Relaxed structures: GaAl4As5

A uniaxial stress strained GaAl4As5 along [001]. Positive strain is tensile. Indices refer to the conventional cell of the ordered crystal (Cm). On the cubic axes of the simpler crystal in which Al and Ga aren't told apart, [001] is of the type <111>. The atoms and the rest of the lattice relaxed, so that the only stress is the imposed one.

GaAl4As5 (Cm), relaxed in PBEsol (GPAW):
{"group": "Cm", "cell": {"a": 13.333, "b": 4.025, "c": 9.845, "beta": 119.55}, "sites": [["Al", "2a", 0.0003, 0, 0], ["Al", "2a", 0.0999, 0.5, 0.4002], ["Al", "2a", 0.2998, 0.5, 0.2001], ["Al", "2a", 0.4002, 0, 0.6], ["As", "2a", 0.0999, 0.5, 0.1501], ["As", "2a", 0.2, 0, 0.5494], ["As", "2a", 0.3005, 0.5, 0.9507], ["As", "2a", 0.3998, 0, 0.3497], ["As", "2a", 0.4995, 0.5, 0.7497], ["Ga", "2a", 0.2, 0, 0.8]]}

GaAl4As5 (Cm), -1% uniaxial strain along [001], relaxed in r2SCAN (VASP):
{"group": "Cm", "cell": {"a": 13.297, "b": 4.023, "c": 9.73, "beta": 119.24}, "sites": [["Al", "2a", 0.0996, 0.5, 0.3992], ["Al", "2a", 0.2002, 0, 0.7995], ["Al", "2a", 0.4001, 0, 0.599], ["Al", "2a", 0.4998, 0.5, 0.9994], ["As", "2a", 0.0002, 0, 0.2506], ["As", "2a", 0.1002, 0.5, 0.6509], ["As", "2a", 0.1997, 0, 0.0502], ["As", "2a", 0.2999, 0.5, 0.451], ["As", "2a", 0.4001, 0, 0.8504], ["Ga", "2a", 0.3001, 0.5, 0.1997]]}

GaAl4As5 (Cm), -1% uniaxial strain along [001], relaxed in PBEsol (GPAW):
{"group": "Cm", "cell": {"a": 13.323, "b": 4.034, "c": 9.747, "beta": 119.25}, "sites": [["Al", "2a", 0.0003, 0, 0.0007], ["Al", "2a", 0.0999, 0.5, 0.4008], ["Al", "2a", 0.2998, 0.5, 0.2008], ["Al", "2a", 0.4002, 0, 0.6007], ["As", "2a", 0.0999, 0.5, 0.1494], ["As", "2a", 0.2, 0, 0.5486], ["As", "2a", 0.3005, 0.5, 0.9502], ["As", "2a", 0.3998, 0, 0.3491], ["As", "2a", 0.4996, 0.5, 0.7492], ["Ga", "2a", 0.2, 0, 0.8005]]}

GaAl4As5 (Cm), -2% uniaxial strain along [001], relaxed in r2SCAN (VASP):
{"group": "Cm", "cell": {"a": 13.286, "b": 4.032, "c": 9.631, "beta": 118.95}, "sites": [["Al", "2a", 0.0996, 0.5, 0.3986], ["Al", "2a", 0.2003, 0, 0.7988], ["Al", "2a", 0.4001, 0, 0.5984], ["Al", "2a", 0.4998, 0.5, 0.9988], ["As", "2a", 0.0002, 0, 0.2513], ["As", "2a", 0.1002, 0.5, 0.6515], ["As", "2a", 0.1998, 0, 0.0508], ["As", "2a", 0.2999, 0.5, 0.4517], ["As", "2a", 0.4002, 0, 0.8511], ["Ga", "2a", 0.3, 0.5, 0.1991]]}

GaAl4As5 (Cm), -2% uniaxial strain along [001], relaxed in PBEsol (GPAW):
{"group": "Cm", "cell": {"a": 13.314, "b": 4.043, "c": 9.648, "beta": 118.95}, "sites": [["Al", "2a", 0.0002, 0, 0.0014], ["Al", "2a", 0.0999, 0.5, 0.4014], ["Al", "2a", 0.2998, 0.5, 0.2016], ["Al", "2a", 0.4003, 0, 0.6014], ["As", "2a", 0.0999, 0.5, 0.1487], ["As", "2a", 0.2, 0, 0.5478], ["As", "2a", 0.3004, 0.5, 0.9496], ["As", "2a", 0.3998, 0, 0.3484], ["As", "2a", 0.4996, 0.5, 0.7486], ["Ga", "2a", 0.2, 0, 0.8012]]}

GaAl4As5 (Cm), -3% uniaxial strain along [001], relaxed in r2SCAN (VASP):
{"group": "Cm", "cell": {"a": 13.276, "b": 4.04, "c": 9.533, "beta": 118.65}, "sites": [["Al", "2a", 0.0001, 0, 0.0019], ["Al", "2a", 0.0999, 0.5, 0.4022], ["Al", "2a", 0.2997, 0.5, 0.202], ["Al", "2a", 0.4004, 0, 0.6021], ["As", "2a", 0.0998, 0.5, 0.1481], ["As", "2a", 0.2001, 0, 0.5476], ["As", "2a", 0.3002, 0.5, 0.9486], ["As", "2a", 0.3998, 0, 0.3477], ["As", "2a", 0.4999, 0.5, 0.7481], ["Ga", "2a", 0.2, 0, 0.8016]]}

GaAl4As5 (Cm), -3% uniaxial strain along [001], relaxed in PBEsol (GPAW):
{"group": "Cm", "cell": {"a": 13.306, "b": 4.052, "c": 9.55, "beta": 118.64}, "sites": [["Al", "2a", 0.0002, 0, 0.0022], ["Al", "2a", 0.0999, 0.5, 0.4021], ["Al", "2a", 0.2998, 0.5, 0.2024], ["Al", "2a", 0.4003, 0, 0.6022], ["As", "2a", 0.0998, 0.5, 0.1479], ["As", "2a", 0.2, 0, 0.547], ["As", "2a", 0.3004, 0.5, 0.9489], ["As", "2a", 0.3999, 0, 0.3476], ["As", "2a", 0.4996, 0.5, 0.7479], ["Ga", "2a", 0.2001, 0, 0.8018]]}

GaAl4As5 (Cm), -3% uniaxial strain along [001], other dimensions held, relaxed in r2SCAN (VASP):
{"group": "Cm", "cell": {"a": 13.213, "b": 4.016, "c": 9.533, "beta": 118.8}, "sites": [["Al", "2a", 0.0001, 0, 0.0016], ["Al", "2a", 0.0999, 0.5, 0.402], ["Al", "2a", 0.2997, 0.5, 0.2016], ["Al", "2a", 0.4004, 0, 0.6018], ["As", "2a", 0.0998, 0.5, 0.1484], ["As", "2a", 0.2001, 0, 0.548], ["As", "2a", 0.3002, 0.5, 0.9488], ["As", "2a", 0.3998, 0, 0.348], ["As", "2a", 0.4999, 0.5, 0.7483], ["Ga", "2a", 0.2, 0, 0.8014]]}

GaAl4As5 (Cm), -3% uniaxial strain along [001], other dimensions held, relaxed in PBEsol (GPAW):
{"group": "Cm", "cell": {"a": 13.237, "b": 4.025, "c": 9.55, "beta": 118.81}, "sites": [["Al", "2a", 0.0002, 0, 0.0018], ["Al", "2a", 0.0999, 0.5, 0.4018], ["Al", "2a", 0.2998, 0.5, 0.202], ["Al", "2a", 0.4003, 0, 0.6018], ["As", "2a", 0.0998, 0.5, 0.1482], ["As", "2a", 0.2, 0, 0.5473], ["As", "2a", 0.3004, 0.5, 0.9492], ["As", "2a", 0.3998, 0, 0.348], ["As", "2a", 0.4996, 0.5, 0.7482], ["Ga", "2a", 0.2001, 0, 0.8015]]}
